Crystal record: CdAl2Te4 (Fd-3m)

CdAl2Te4 was built from HgAl2Se4 (Fd-3m) by replacing Hg by Cd, then replacing Se by Te.

We optimised the atoms and lattice with plane-wave PBE in VASP, keeping the symmetry. We then ran the hybrid HSE06@PBE (GPAW) on the result. For comparison we relaxed it with the machine-learned potential MACE-MPA-0+D3(BJ).

Computing times, on virtual CPUs of a shared server
Method | k-points | One run
PBE (VASP) | 4×4×4 | not given
SCAN (VASP) | 4×4×4 | not given
HSE06@PBE (GPAW) | 2×2×2 | 59 s on 4 CPUs
MACE-MPA-0+D3(BJ) | n/a | under 1 s on 1 CPU
One run is the wall time to compute the 14-atom cell from scratch, at fixed geometry with those k-points, plus any analysis of its bands, orbitals and charges, which differs between methods.

The HSE06@PBE k-mesh misses a band edge, which was reached by a step of 0.26 eV along the PBE bands. Spin-orbit coupling is left out of the properties listed below, though the crystal holds Te.

The crystal is cubic (Fd-3m). Its primitive cell in POSCAR format:
CdAl2Te4
1.0
0 5.9495 5.9495
5.9495 0 5.9495
5.9495 5.9495 0
Al Te Cd
4 8 2
Direct
0.625 0.125 0.125
0.125 0.625 0.125
0.125 0.125 0.625
0.125 0.125 0.125
0.3368 0.8877 0.8877
0.8877 0.3368 0.8877
0.8877 0.8877 0.3368
0.8877 0.8877 0.8877
0.9132 0.3623 0.3623
0.3623 0.9132 0.3623
0.3623 0.3623 0.9132
0.3623 0.3623 0.3623
0.75 0.75 0.75
0.5 0.5 0.5

Property | PBE | HSE06@PBE | MACE-MPA-0+D3(BJ)
Band gap (eV) | 0.58 | 1.27 | n/a
Formation energy (eV/atom) | −0.390 | n/a | −0.352
Volume per atom (Å³) | 30.08 | n/a | 28.75
Bulk modulus (GPa) | 47 | n/a | 53

In PBE the gap is indirect; the valence edge is mainly Te p; the conduction edge is mainly Te s, Cd s and Al s.

A sample of this composition has been made, with a cell that fits I-4 (quoted by Anonymous, 2026).

At 0 K, PBE finds no imaginary vibration at the zone centre.